Crystal record: SbBN2 (R3)

SbBN2 was built from AlBN2 (R3; itself made from BN by substitution) by replacing Al by Sb.

PBE+D3(BJ): plane-wave DFT (VASP), gave the structure
HSE06@PBE: hybrid DFT (GPAW), at the PBE+D3(BJ) geometry
r2SCAN+D4: meta-GGA DFT (VASP), at the PBE+D3(BJ) geometry

Computing times, on virtual CPUs of a shared server
Method | k-points | One run
PBE+D3(BJ) (VASP) | 8×8×8 | not given
r2SCAN+D4 (VASP) | 8×8×8 | not given
HSE06@PBE (GPAW) | 4×4×4 | 27 min on 6 CPUs
One run is the wall time to compute the 12-atom cell from scratch, at fixed geometry with those k-points, plus any analysis of its bands, orbitals and charges, which differs between methods.

An atom moved by 0.9 Å as the cell relaxed, so its bonds may not be those that it was built with. The cell's proportions changed by 48% as it relaxed. A machine-learned potential finds that this structure, once disturbed, distorts and gains at least 20 meV per atom. The HSE06@PBE k-mesh misses a band edge, which was reached by a step of 0.08 eV along the PBE+D3(BJ) bands. In r2SCAN+D4, the conduction edge lies off the points of symmetry and was only roughly located, which at times puts the electron mass 10% or more off.

The crystal is trigonal (R3). Its primitive cell in extended XYZ format, in Å:
12
Lattice="-4.8101 0 0 2.4051 -4.1657 0 2.4051 1.3886 9.2222" pbc="T T T"
B 0 -2.777 7.119
B -2.405 -1.389 2.317
B 0 0 7.111
N -0.53 -1.387 7.054
N 0.977 -1.382 2.314
N 1.466 0.234 7.054
N -1.686 -0.155 2.314
N 1.469 -3.013 7.054
N -1.697 -2.628 2.314
Sb 0 -2.777 3.41
Sb 2.405 -1.389 6.079
Sb 0 0 1.193

Property | Method and value
Band gap (eV) | PBE+D3(BJ) gives 2.36, HSE06@PBE gives 3.46, r2SCAN+D4 gives 2.75
Formation energy (eV/atom) | PBE+D3(BJ) gives −0.357
Volume per atom (Å³) | PBE+D3(BJ) gives 15.40
Harmonic-mean electron mass (m_e) | PBE+D3(BJ) gives 1.241, r2SCAN+D4 gives 1.749

In PBE+D3(BJ) the gap is indirect; the valence edge is mainly N p; the conduction edge is mainly B p.